Relaxed structures: W5As4

Films of W5As4 with (110) faces were cut to different thicknesses. Each has the bulk's composition, and bare surfaces. The in-plane lattice was held at the bulk's, and all atoms relaxed.

The (110) surface of W5As4 (I4/m), 6.8 Å film, relaxed in r2SCAN:
9
Lattice="6.9971 -0.0131 0 -0.769 3.2022 0 0 0 17.6723" pbc="T T F"
As 1.071 1.951 6.393
W 5.79 3.084 6.816
As 4.296 1.032 7.184
W 2.128 0.511 8.342
W -0.384 1.601 8.836
W 4.1 2.678 9.33
As 1.932 2.157 10.488
W 0.438 0.105 10.856
As 5.157 1.238 11.279

The (110) surface of W5As4 (I4/m), 6.8 Å film, relaxed in PBEsol:
9
Lattice="6.9704 -0.0006 0 -0.7604 3.1665 0 0 0 17.6723" pbc="T T F"
As 1.1 1.939 6.43
W 5.778 3.062 6.816
As 4.268 1.025 7.133
W 2.15 0.516 8.382
W -0.38 1.583 8.836
W 4.06 2.65 9.29
As 1.942 2.141 10.539
W 0.432 0.104 10.856
As 5.11 1.227 11.243

The (110) surface of W5As4 (I4/m), 13.6 Å film, relaxed in r2SCAN:
18
Lattice="6.9971 -0.0131 0 -0.769 3.2022 0 0 0 24.4506" pbc="T T F"
As 1.036 1.942 6.388
W 5.73 3.069 6.896
As 4.265 1.024 7.036
W 2.172 0.522 8.291
W -0.316 1.618 8.836
W 4.113 2.681 9.283
As 1.906 2.151 10.387
W 0.525 0.126 11.081
As 5.087 1.222 11.101
As 1.525 0.366 13.35
W 6.088 1.462 13.369
As 3.937 2.639 14.064
W 1.731 2.109 15.167
W 6.16 3.173 15.615
W 4.441 1.066 16.159
As 2.348 0.564 17.415
W 0.113 1.721 17.554
As 4.808 2.848 18.062

The (110) surface of W5As4 (I4/m), 13.6 Å film, relaxed in PBEsol:
18
Lattice="6.9704 -0.0006 0 -0.7604 3.1665 0 0 0 24.4506" pbc="T T F"
As 1.049 1.927 6.421
W 5.713 3.047 6.916
As 4.229 1.016 7.007
W 2.185 0.525 8.333
W -0.299 1.603 8.87
W 4.092 2.657 9.259
As 1.913 2.134 10.426
W 0.503 0.121 11.103
As 5.043 1.211 11.097
W 6.087 1.462 13.348
As 1.547 0.372 13.354
As 3.917 2.615 14.025
W 1.738 2.092 15.192
W 6.129 3.146 15.581
W 4.405 1.058 16.118
As 2.361 0.567 17.443
W 0.117 1.703 17.535
As 4.781 2.823 18.03

The (110) surface of W5As4 (I4/m), 20.3 Å film, relaxed in r2SCAN:
27
Lattice="6.9971 -0.0131 0 -0.769 3.2022 0 0 0 31.2289" pbc="T T F"
As 1.043 1.944 6.379
W 5.73 3.069 6.882
As 4.274 1.026 7.027
W 2.18 0.524 8.273
W -0.304 1.62 8.818
W 4.134 2.686 9.294
As 1.917 2.154 10.368
W 0.538 0.129 11.05
As 5.103 1.225 11.106
As 1.541 0.37 13.291
W 6.082 1.46 13.409
As 3.951 2.642 14.025
W 1.756 2.115 15.084
W 0 0 15.614
W 4.472 1.074 16.144
As 2.277 0.547 17.204
W 0.146 1.729 17.819
As 4.687 2.819 17.938
As 1.125 1.964 20.123
W 5.69 3.06 20.179
As 4.311 1.035 20.861
W 2.094 0.503 21.935
W 6.532 1.569 22.411
W 4.048 2.665 22.956
As 1.954 2.163 24.202
W 0.498 0.12 24.346
As 5.185 1.245 24.85

The (110) surface of W5As4 (I4/m), 20.3 Å film, relaxed in PBEsol:
27
Lattice="6.9704 -0.0006 0 -0.7604 3.1665 0 0 0 31.2289" pbc="T T F"
As 1.062 1.93 6.415
W 5.721 3.048 6.904
As 4.247 1.02 7.017
W 2.198 0.528 8.324
W -0.284 1.606 8.854
W 4.12 2.664 9.285
As 1.928 2.138 10.412
W 0.521 0.125 11.078
As 5.067 1.217 11.118
As 1.554 0.373 13.298
W 6.068 1.457 13.407
As 3.932 2.619 14.007
W 1.76 2.097 15.1
W 0 0 15.614
W 4.45 1.069 16.129
As 2.278 0.547 17.222
W 0.142 1.709 17.822
As 4.656 2.793 17.931
As 1.143 1.949 20.11
W 5.689 3.041 20.151
As 4.282 1.028 20.817
W 2.09 0.502 21.944
W 6.494 1.56 22.374
W 4.012 2.638 22.905
As 1.963 2.146 24.212
W 0.489 0.117 24.324
As 5.148 1.236 24.814
